Relaxed structures: WMoSe4

A uniaxial stress strained a sheet of WMoSe4 along a shortest lattice vector. Positive strain is tensile. The atoms and the rest of the lattice relaxed, so that the only stress is the imposed one.

A sheet of WMoSe4, +0.75% uniaxial strain along a shortest lattice vector, relaxed in PBEsol:
6
Lattice="0 -5.6561 0 3.2931 0 0 0 0 16.3586" pbc="T T F"
Se 1.647 -4.715 6.516
Se 0 -1.883 6.516
W 0 -3.769 8.179
Mo 1.647 -0.95 8.179
Se 1.647 -4.715 9.843
Se 0 -1.883 9.843

A sheet of WMoSe4, +1.5% uniaxial strain along a shortest lattice vector, relaxed in PBEsol:
6
Lattice="0 -5.6476 0 3.3176 0 0 0 0 16.3586" pbc="T T F"
Se 1.659 -4.706 6.52
Se 0 -1.879 6.519
W 0 -3.766 8.179
Mo 1.659 -0.95 8.179
Se 1.659 -4.706 9.839
Se 0 -1.879 9.84

A sheet of WMoSe4, +2.25% uniaxial strain along a shortest lattice vector, relaxed in PBEsol:
6
Lattice="0 -5.6386 0 3.3421 0 0 0 0 16.3586" pbc="T T F"
Se 1.671 -4.698 6.523
Se 0 -1.875 6.523
W 0 -3.762 8.179
Mo 1.671 -0.951 8.179
Se 1.671 -4.698 9.836
Se 0 -1.875 9.836

A sheet of WMoSe4, +2.25% uniaxial strain along a shortest lattice vector, other dimensions held, relaxed in PBEsol:
6
Lattice="0 -5.6641 0 3.3421 0 0 0 0 16.3586" pbc="T T F"
Se 1.671 -4.719 6.526
Se 0 -1.885 6.525
W 0 -3.778 8.179
Mo 1.671 -0.954 8.179
Se 1.671 -4.719 9.833
Se 0 -1.885 9.834
